Hexagonal Fe2InSb from first principles

The starting structure is that of FeGe (P6/mmm), with Ge replaced by equal parts of In and Sb in one ordered arrangement.

VASP relaxed the cell in PBEsol, with PBE PAW potentials (Fe, In_d, Sb), a 450 eV cutoff, Gaussian smearing of 0.1 eV. A copy was also relaxed with the machine-learned potential MACE-MPA-0.

Computing times, on virtual CPUs of a shared server
Method | k-points | One run
PBEsol (VASP) | 7×7×4 | 3.5 min on 4 CPUs
MACE-MPA-0 | n/a | under 1 s on 1 CPU
One run is the wall time to compute the 12-atom cell from scratch, at fixed geometry with those k-points, plus any analysis of its bands, orbitals and charges, which differs between methods.

The density of states is a broadened average over interpolated bands, and can be 20% or more from the value at the Fermi level itself. Bulk Fe2InSb was computed with parallel spins. At its relaxed geometry under PBEsol, one antiparallel start ends about 115 meV per magnetic atom higher, and no other order was tried. The k-mesh alone can make changes of about 3% in the density of states, so its trend here is hardly resolved.

The crystal is hexagonal (P-6m2). Its primitive cell in extended XYZ format, in Å:
12
Lattice="5.2343 0 0 -2.6172 4.5331 0 0 0 8.7543" pbc="T T T"
Fe 2.617 0.017 0
Fe 1.324 2.258 0
Fe 3.911 2.258 0
Fe 2.617 0.007 4.377
Fe 1.314 2.263 4.377
Fe 3.92 2.263 4.377
In 0 3.022 2.204
In 0 0 4.377
In 0 3.022 6.55
Sb 0 0 0
Sb 2.617 1.511 2.23
Sb 2.617 1.511 6.524

Property | Method and value
Formation energy (eV/atom) | PBEsol gives 0.029, MACE-MPA-0 gives 0.082
Bulk modulus (GPa) | MACE-MPA-0 gives 88
Density of states within 0.4 eV of E_F (states/eV per atom) | PBEsol gives 0.85

At 0 K, MACE-MPA-0 finds no imaginary vibration in a supercell of 48 atoms. In PBEsol it is unstable against its elements.